Relaxed structures: Hf2Zr2CN3

Biaxial strain was applied to Hf2Zr2CN3 in the (0001) plane. Positive strain is tensile. Indices refer to the conventional cell of the ordered crystal (R-3m). The atoms and the rest of the lattice relaxed, so that the only stress is the imposed one.

Hf2Zr2CN3 (R-3m), -1.5% biaxial strain in the (0001) plane, relaxed in PBE (VASP):
{"group": "R-3m", "cell": {"a": 3.202, "c": 32.23}, "sites": [["C", "3a", 0, 0, 0], ["Hf", "6c", 0, 0, 0.1259], ["N", "3b", 0, 0, 0.5], ["N", "6c", 0, 0, 0.2467], ["Zr", "6c", 0, 0, 0.3747]]}

Hf2Zr2CN3 (R-3m), +1.5% biaxial strain in the (0001) plane, relaxed in PBE (VASP):
{"group": "R-3m", "cell": {"a": 3.3, "c": 31.541}, "sites": [["C", "3a", 0, 0, 0], ["Hf", "6c", 0, 0, 0.1257], ["N", "3b", 0, 0, 0.5], ["N", "6c", 0, 0, 0.2466], ["Zr", "6c", 0, 0, 0.3748]]}

Hf2Zr2CN3 (R-3m), +3% biaxial strain in the (0001) plane, relaxed in PBE (VASP):
{"group": "R-3m", "cell": {"a": 3.348, "c": 31.224}, "sites": [["C", "3a", 0, 0, 0], ["Hf", "6c", 0, 0, 0.1255], ["N", "3b", 0, 0, 0.5], ["N", "6c", 0, 0, 0.2464], ["Zr", "6c", 0, 0, 0.3748]]}

Hf2Zr2CN3 (R-3m), +3% biaxial strain in the (0001) plane, other dimensions held, relaxed in PBE (VASP):
{"group": "R-3m", "cell": {"a": 3.348, "c": 31.875}, "sites": [["C", "3a", 0, 0, 0], ["Hf", "6c", 0, 0, 0.1256], ["N", "3b", 0, 0, 0.5], ["N", "6c", 0, 0, 0.2463], ["Zr", "6c", 0, 0, 0.3745]]}
